Orthorhombic RuCo6Rh2 from first principles

This crystal was derived from RuRh8 (I4/mmm) by replacing 75% of the Rh by Co in an ordered pattern.

How was it computed?
Structure relaxed by PBEsol in the program VASP. Relaxed separately: the machine-learned potential MACE-MPA-0.

Computing times, on virtual CPUs of a shared Intel Xeon server
Method | k-points | One run
PBEsol (VASP) | 9×9×9 | not given
r2SCAN (VASP) | 9×9×9 | not given
TM (VASP) | 9×9×9 | not given
MACE-MPA-0 | n/a | under 1 s on 1 CPU
PBEsol+DMFT (w2dynamics) | 10×10×10 | 13 min on 16 CPUs
One run is the wall time to compute the 9-atom cell from scratch, at fixed geometry with those k-points, plus any analysis of its bands, orbitals and charges, which differs between methods. DMFT's k-points and times are for primitive cells, which can have fewer atoms, and one run covers its bands and all the iterations of its loop.

The properties listed below are for a state with no moment on Co. The density of states is a broadened average over interpolated bands, and can be 20% or more from the value at the Fermi level itself.

What does the calculation predict?
Property | PBEsol | MACE-MPA-0
Formation energy (eV/atom) | 0.116 | 0.103
Volume per atom (Å³) | 11.13 | 12.22
Bulk modulus (GPa) | n/a | 207
Density of states within 0.4 eV of E_F (states/eV per atom) | 1.67 | n/a

It has no band gap in PBEsol, and the states at the Fermi level are mainly Co d. Dynamical mean-field theory (PBEsol+DMFT in w2dynamics; U = 7.3 eV and J = 0.88 eV on Co d; U = 4.5 eV and J = 0.67 eV on Rh d; U = 4.7 eV and J = 0.62 eV on Ru d) describes the paramagnet at 600 K. Such results depend on U and J. The paramagnet is a Fermi liquid. It has a mass enhancement of 1.7 and no large unscreened d moment.

What is known of its stability?
At 0 K, MACE-MPA-0 finds no imaginary vibration in a supercell of 72 atoms. In PBEsol it is unstable against its elements.

Where are the atoms?
The crystal is orthorhombic (Immm). Its primitive cell in POSCAR format:
RuCo6Rh2
1.0
-3.8101 3.7443 1.7559
3.8101 -3.7443 1.7559
3.8101 3.7443 -1.7559
Ru Co Rh
1 6 2
Direct
0 0 0
0.3336 0.3374 0.671
0.6664 0.6626 0.329
0.3336 0.6626 0.9961
0.6664 0.3374 0.0039
0.3287 0 0.3287
0.6713 0 0.6713
0 0.3322 0.3322
0 0.6678 0.6678